Relaxed structures: SnSb2Te4

In SnSb2Te4, one Sb atom in 8 was replaced by Cr, Ru or Pd. All runs used one cell of 28 atoms, in which the atoms and the lattice relaxed.

Cr substituting for Sb in SnSb2Te4 (R-3m), 1 in 8, spin-polarized, relaxed in r2SCAN+rVV10:
{"group": "R3m", "cell": {"a": 8.602, "c": 41.957}, "sites": [["Cr", "3a", 0, 0, 0.5801], ["Sb", "3a", 0, 0, 0.4271], ["Sb", "9b", 0.167, 0.3339, 0.7581], ["Sb", "9b", 0.1673, 0.3346, 0.907], ["Sn", "3a", 0, 0, 0.0022], ["Sn", "9b", 0.1678, 0.3355, 0.3317], ["Te", "3a", 0, 0, 0.1316], ["Te", "3a", 0, 0, 0.2883], ["Te", "3a", 0, 0, 0.7112], ["Te", "3a", 0, 0, 0.8677], ["Te", "9b", 0.0009, 0.5005, 0.7104], ["Te", "9b", 0.0199, 0.5099, 0.2856], ["Te", "9b", 0.1671, 0.3342, 0.4649], ["Te", "9b", 0.1818, 0.3635, 0.206]]}

Cr substituting for Sb in SnSb2Te4 (R-3m), 1 in 8, spin-polarized, relaxed in rVV10:
{"group": "R3m", "cell": {"a": 8.803, "c": 41.809}, "sites": [["Cr", "3a", 0, 0, 0.9221], ["Sb", "3a", 0, 0, 0.0711], ["Sb", "9b", 0.001, 0.5005, 0.9281], ["Sb", "9b", 0.0011, 0.5006, 0.073], ["Sn", "3a", 0, 0, 0.4982], ["Sn", "9b", 0.0023, 0.5012, 0.5014], ["Te", "3a", 0, 0, 0.2127], ["Te", "3a", 0, 0, 0.3654], ["Te", "3a", 0, 0, 0.6348], ["Te", "3a", 0, 0, 0.7876], ["Te", "9b", 0.0327, 0.5164, 0.6295], ["Te", "9b", 0.1668, 0.3335, 0.699], ["Te", "9b", 0.1679, 0.3358, 0.1222], ["Te", "9b", 0.1788, 0.3576, 0.5496]]}

Ru substituting for Sb in SnSb2Te4 (R-3m), 1 in 8, relaxed in r2SCAN+rVV10:
{"group": "R3m", "cell": {"a": 8.582, "c": 41.133}, "sites": [["Ru", "3a", 0, 0, 0.9226], ["Sb", "3a", 0, 0, 0.0727], ["Sb", "9b", 0.0004, 0.5002, 0.927], ["Sb", "9b", 0.001, 0.5005, 0.0737], ["Sn", "3a", 0, 0, 0.5003], ["Sn", "9b", 0.0034, 0.5017, 0.5017], ["Te", "3a", 0, 0, 0.2118], ["Te", "3a", 0, 0, 0.3659], ["Te", "3a", 0, 0, 0.6341], ["Te", "3a", 0, 0, 0.788], ["Te", "9b", 0.0389, 0.5194, 0.6272], ["Te", "9b", 0.1679, 0.3359, 0.6994], ["Te", "9b", 0.1684, 0.3367, 0.1229], ["Te", "9b", 0.1818, 0.3637, 0.5495]]}

Ru substituting for Sb in SnSb2Te4 (R-3m), 1 in 8, relaxed in rVV10:
{"group": "R3m", "cell": {"a": 8.807, "c": 41.191}, "sites": [["Ru", "3a", 0, 0, 0.5754], ["Sb", "3a", 0, 0, 0.4292], ["Sb", "9b", 0.1668, 0.3336, 0.9051], ["Sb", "9b", 0.1674, 0.3349, 0.7613], ["Sn", "3a", 0, 0, 0.0005], ["Sn", "9b", 0.1683, 0.3366, 0.3317], ["Te", "3a", 0, 0, 0.1363], ["Te", "3a", 0, 0, 0.2874], ["Te", "3a", 0, 0, 0.713], ["Te", "3a", 0, 0, 0.8646], ["Te", "9b", 0.0025, 0.5012, 0.1358], ["Te", "9b", 0.0038, 0.5019, 0.711], ["Te", "9b", 0.0317, 0.5158, 0.2822], ["Te", "9b", 0.1863, 0.3726, 0.2041]]}

Pd substituting for Sb in SnSb2Te4 (R-3m), 1 in 8, relaxed in r2SCAN+rVV10:
{"group": "R3m", "cell": {"a": 8.563, "c": 41.069}, "sites": [["Pd", "3a", 0, 0, 0.0761], ["Sb", "3a", 0, 0, 0.9243], ["Sb", "9b", 0.1682, 0.3364, 0.261], ["Sb", "9b", 0.1688, 0.3375, 0.4055], ["Sn", "3a", 0, 0, 0.4931], ["Sn", "9b", 0.1679, 0.3357, 0.8332], ["Te", "3a", 0, 0, 0.2132], ["Te", "3a", 0, 0, 0.3652], ["Te", "3a", 0, 0, 0.6372], ["Te", "3a", 0, 0, 0.7884], ["Te", "9b", 0.0047, 0.5024, 0.6343], ["Te", "9b", 0.0077, 0.5038, 0.2109], ["Te", "9b", 0.0202, 0.5101, 0.786], ["Te", "9b", 0.1787, 0.3575, 0.7032]]}

Pd substituting for Sb in SnSb2Te4 (R-3m), 1 in 8, relaxed in rVV10:
{"group": "R3m", "cell": {"a": 8.804, "c": 41.3}, "sites": [["Pd", "3a", 0, 0, 0.5756], ["Sb", "3a", 0, 0, 0.4276], ["Sb", "9b", 0.1678, 0.3355, 0.9047], ["Sb", "9b", 0.1683, 0.3366, 0.7615], ["Sn", "3a", 0, 0, 0.9973], ["Sn", "9b", 0.1681, 0.3362, 0.3325], ["Te", "3a", 0, 0, 0.1379], ["Te", "3a", 0, 0, 0.2875], ["Te", "3a", 0, 0, 0.7137], ["Te", "3a", 0, 0, 0.8644], ["Te", "9b", 0.0032, 0.5016, 0.1353], ["Te", "9b", 0.0067, 0.5033, 0.7114], ["Te", "9b", 0.0214, 0.5107, 0.2843], ["Te", "9b", 0.181, 0.362, 0.2023]]}
